Relaxed structures: CuAgZnSiSe2Te2

In CuAgZnSiSe2Te2, every Zn atom was replaced by Mg, Cd or Hg. Each began in the structure of CuAgZnSiSe2Te2, and the atoms and the lattice relaxed within its symmetry.

CuAgMgSiSe2Te2 (C2), relaxed in PBEsol (VASP):
{"group": "C2", "cell": {"a": 8.44, "b": 11.426, "c": 5.955, "beta": 134.2}, "sites": [["Ag", "2b", 0, 0.0025, 0.5], ["Cu", "2b", 0, 0.5004, 0.5], ["Mg", "2a", 0, 0.2191, 0], ["Se", "4c", 0.2072, 0.6128, 0.9698], ["Si", "2a", 0, 0.7336, 0], ["Te", "4c", 0.2483, 0.865, 0.4723]]}

CuAgMgSiSe2Te2 (C2), relaxed in r2SCAN (VASP):
{"group": "C2", "cell": {"a": 8.438, "b": 11.605, "c": 5.974, "beta": 134.05}, "sites": [["Ag", "2b", 0, 0.0026, 0.5], ["Cu", "2b", 0, 0.4996, 0.5], ["Mg", "2a", 0, 0.2214, 0], ["Se", "4c", 0.2063, 0.6151, 0.9676], ["Si", "2a", 0, 0.7328, 0], ["Te", "4c", 0.2473, 0.8623, 0.4697]]}

CuAgCdSiSe2Te2 (C2), relaxed in PBEsol (VASP):
{"group": "C2", "cell": {"a": 8.444, "b": 11.527, "c": 5.975, "beta": 134.15}, "sites": [["Ag", "2b", 0, 0.0009, 0.5], ["Cd", "2a", 0, 0.2298, 0], ["Cu", "2b", 0, 0.4999, 0.5], ["Se", "4c", 0.2075, 0.6097, 0.9703], ["Si", "2a", 0, 0.7293, 0], ["Te", "4c", 0.2423, 0.866, 0.4596]]}

CuAgCdSiSe2Te2 (C2), relaxed in r2SCAN (VASP):
{"group": "C2", "cell": {"a": 8.514, "b": 11.621, "c": 6.02, "beta": 134.05}, "sites": [["Ag", "2b", 0, 0.0015, 0.5], ["Cd", "2a", 0, 0.2303, 0], ["Cu", "2b", 0, 0.4988, 0.5], ["Se", "4c", 0.2036, 0.6116, 0.9676], ["Si", "2a", 0, 0.7289, 0], ["Te", "4c", 0.2408, 0.8643, 0.456]]}

CuAgHgSiSe2Te2 (C2), relaxed in PBEsol (VASP):
{"group": "C2", "cell": {"a": 8.519, "b": 11.45, "c": 6.017, "beta": 134.36}, "sites": [["Ag", "2b", 0, 0.9993, 0.5], ["Cu", "2b", 0, 0.4989, 0.5], ["Hg", "2a", 0, 0.2396, 0], ["Se", "4c", 0.2084, 0.6081, 0.9706], ["Si", "2a", 0, 0.724, 0], ["Te", "4c", 0.2376, 0.8667, 0.4497]]}

CuAgHgSiSe2Te2 (C2), relaxed in r2SCAN (VASP):
{"group": "C2", "cell": {"a": 8.629, "b": 11.505, "c": 6.074, "beta": 134.36}, "sites": [["Ag", "2b", 0, 0.9996, 0.5], ["Cu", "2b", 0, 0.4969, 0.5], ["Hg", "2a", 0, 0.2447, 0], ["Se", "4c", 0.2039, 0.6093, 0.9674], ["Si", "2a", 0, 0.7215, 0], ["Te", "4c", 0.2348, 0.865, 0.4435]]}

CuAgCdSiSe2Te2 (C2), held on the lattice of CuAgZnSiSe2Te2, relaxed in HSE06 (VASP):
{"group": "C2", "cell": {"a": 8.162, "b": 11.969, "c": 5.819, "beta": 133.86}, "sites": [["Ag", "2b", 0, 0.0032, 0.5], ["Cd", "2a", 0, 0.2302, 0], ["Cu", "2b", 0, 0.4988, 0.5], ["Se", "4c", 0.2059, 0.6129, 0.9694], ["Si", "2a", 0, 0.73, 0], ["Te", "4c", 0.2396, 0.8616, 0.4569]]}

CuAgCdSiSe2Te2 (C2), held on the lattice of CuAgZnSiSe2Te2, relaxed in PBEsol (VASP):
{"group": "C2", "cell": {"a": 8.136, "b": 11.697, "c": 5.792, "beta": 133.99}, "sites": [["Ag", "2b", 0, 0.0054, 0.5], ["Cd", "2a", 0, 0.2288, 0], ["Cu", "2b", 0, 0.498, 0.5], ["Se", "4c", 0.2072, 0.6095, 0.967], ["Si", "2a", 0, 0.7302, 0], ["Te", "4c", 0.2416, 0.865, 0.4623]]}

CuAgCdSiSe2Te2 (C2), held on the lattice of CuAgZnSiSe2Te2, relaxed in r2SCAN (VASP):
{"group": "C2", "cell": {"a": 8.175, "b": 11.846, "c": 5.816, "beta": 133.94}, "sites": [["Ag", "2b", 0, 0.0058, 0.5], ["Cd", "2a", 0, 0.2288, 0], ["Cu", "2b", 0, 0.4971, 0.5], ["Se", "4c", 0.2039, 0.6113, 0.9646], ["Si", "2a", 0, 0.7301, 0], ["Te", "4c", 0.2402, 0.8634, 0.4593]]}
